Relaxed structures: Sb4S3SeTe2

A uniaxial stress strained a sheet of Sb4S3SeTe2 in its plane, at right angles to a shortest lattice vector. Positive strain is tensile. The atoms and the rest of the lattice relaxed, so that the only stress is the imposed one.

A sheet of Sb4S3SeTe2, relaxed in PBEsol:
10
Lattice="0 4.0146 0 -6.941 0 0 0 0 19.9607" pbc="T T F"
S -4.629 0 6.517
Se -1.201 2.007 6.52
Sb -5.718 2.007 7.892
Sb -2.427 0 8.026
S -3.477 2.007 9.839
Te -0.003 0 9.892
Sb -4.47 0 11.698
Sb -1.255 2.007 11.845
S -2.331 0 13.25
Te -5.723 2.007 13.463

A sheet of Sb4S3SeTe2, -2.4% uniaxial strain in its plane, at right angles to a shortest lattice vector, relaxed in PBEsol:
10
Lattice="0 4.0417 0 -6.7735 0 0 0 0 19.9607" pbc="T T F"
S -4.569 0 6.481
Se -1.224 2.021 6.492
Sb -5.621 2.021 7.881
Sb -2.419 0 8.008
S -3.396 2.021 9.829
Te -0.006 0 9.896
Sb -4.322 0 11.694
Sb -1.192 2.021 11.881
S -2.212 0 13.298
Te -5.52 2.021 13.48

A sheet of Sb4S3SeTe2, -1.2% uniaxial strain in its plane, at right angles to a shortest lattice vector, relaxed in PBEsol:
10
Lattice="0 4.0283 0 -6.8568 0 0 0 0 19.9607" pbc="T T F"
S -4.598 0 6.498
Se -1.213 2.014 6.507
Sb -5.67 2.014 7.885
Sb -2.424 0 8.018
S -3.436 2.014 9.836
Te -0.003 0 9.893
Sb -4.397 0 11.698
Sb -1.224 2.014 11.861
S -2.27 0 13.273
Te -5.622 2.014 13.472

A sheet of Sb4S3SeTe2, +1.2% uniaxial strain in its plane, at right angles to a shortest lattice vector, relaxed in PBEsol:
10
Lattice="0 4.004 0 -7.0233 0 0 0 0 19.9607" pbc="T T F"
S -4.664 0 6.536
Se -1.191 2.002 6.535
Sb -5.767 2.002 7.896
Sb -2.432 0 8.036
S -3.515 2.002 9.845
Te -0.003 0 9.891
Sb -4.54 0 11.699
Sb -1.287 2.002 11.827
S -2.388 0 13.226
Te -5.817 2.002 13.452

A sheet of Sb4S3SeTe2, +2.4% uniaxial strain in its plane, at right angles to a shortest lattice vector, relaxed in PBEsol:
10
Lattice="0 3.994 0 -7.1066 0 0 0 0 19.9607" pbc="T T F"
S -4.713 0 6.55
Se -1.176 1.997 6.552
Sb -5.823 1.997 7.884
Sb -2.429 0 8.062
Te -0.007 0 9.89
S -3.535 1.997 9.856
Sb -4.606 0 11.714
Sb -1.325 1.997 11.794
S -2.454 0 13.2
Te -5.912 1.997 13.441

A sheet of Sb4S3SeTe2, +2.4% uniaxial strain in its plane, at right angles to a shortest lattice vector, other dimensions held, relaxed in PBEsol:
10
Lattice="0 4.0152 0 -7.1066 0 0 0 0 19.9607" pbc="T T F"
S -4.725 0 6.559
Se -1.181 2.008 6.561
Sb -5.834 2.008 7.881
Sb -2.435 0 8.071
Te -0.007 0 9.889
S -3.527 2.008 9.859
Sb -4.599 0 11.717
Sb -1.323 2.008 11.781
S -2.447 0 13.189
Te -5.902 2.008 13.434
